Relaxed structures: Ti3Au2In

In Ti3Au2In, a fraction x of the In atoms was replaced by Pb. Every composition used one cell of 12 atoms with 2 of these sites, and the atoms and the lattice relaxed.

Ti3Au2In (P4/mmm), spin-polarized, relaxed in PBEsol:
{"group": "P4/mmm", "cell": {"a": 2.918, "c": 11.987}, "sites": [["Au", "2h", 0.5, 0.5, 0.1618], ["In", "1d", 0.5, 0.5, 0.5], ["Ti", "1a", 0, 0, 0], ["Ti", "2g", 0, 0, 0.3209]]}

Ti3Au2In (P4/mmm), spin-polarized, relaxed in HSE06:
{"group": "P4/mmm", "cell": {"a": 2.936, "c": 12.307}, "sites": [["Au", "2h", 0.5, 0.5, 0.1613], ["In", "1d", 0.5, 0.5, 0.5], ["Ti", "1a", 0, 0, 0], ["Ti", "2g", 0, 0, 0.319]]}

Ti6Au4InPb (I4/mmm), relaxed in PBEsol:
{"group": "I4/mmm", "cell": {"a": 4.156, "c": 23.977}, "sites": [["Au", "4e", 0, 0, 0.1699], ["Au", "4e", 0, 0, 0.3307], ["In", "2a", 0, 0, 0], ["Pb", "2b", 0, 0, 0.5], ["Ti", "4d", 0, 0.5, 0.25], ["Ti", "8g", 0, 0.5, 0.0908]]}

Ti6Au4InPb (I4/mmm), relaxed in HSE06 (doubtful: the cells may be in different spin or electronic states, so their differences needn't come from the stated change):
{"group": "I4/mmm", "cell": {"a": 4.168, "c": 24.36}, "sites": [["Au", "4e", 0, 0, 0.1705], ["Au", "4e", 0, 0, 0.3304], ["In", "2a", 0, 0, 0], ["Pb", "2b", 0, 0, 0.5], ["Ti", "4d", 0, 0.5, 0.25], ["Ti", "8g", 0, 0.5, 0.0908]]}

Ti3Au2Pb (P4/mmm), spin-polarized, relaxed in r2SCAN:
{"group": "P4/mmm", "cell": {"a": 3.117, "c": 11.511}, "sites": [["Au", "2h", 0.5, 0.5, 0.1542], ["Pb", "1d", 0.5, 0.5, 0.5], ["Ti", "1a", 0, 0, 0], ["Ti", "2g", 0, 0, 0.3085]]}

Ti3Au2Pb (P4/mmm), spin-polarized, relaxed in PBEsol:
{"group": "P4/mmm", "cell": {"a": 3.01, "c": 11.734}, "sites": [["Au", "2h", 0.5, 0.5, 0.1588], ["Pb", "1d", 0.5, 0.5, 0.5], ["Ti", "1a", 0, 0, 0], ["Ti", "2g", 0, 0, 0.3143]]}

Ti3Au2Pb (P4/mmm), spin-polarized, relaxed in HSE06:
{"group": "P4/mmm", "cell": {"a": 3.193, "c": 11.175}, "sites": [["Au", "2h", 0.5, 0.5, 0.1425], ["Pb", "1d", 0.5, 0.5, 0.5], ["Ti", "1a", 0, 0, 0], ["Ti", "2g", 0, 0, 0.3038]]}
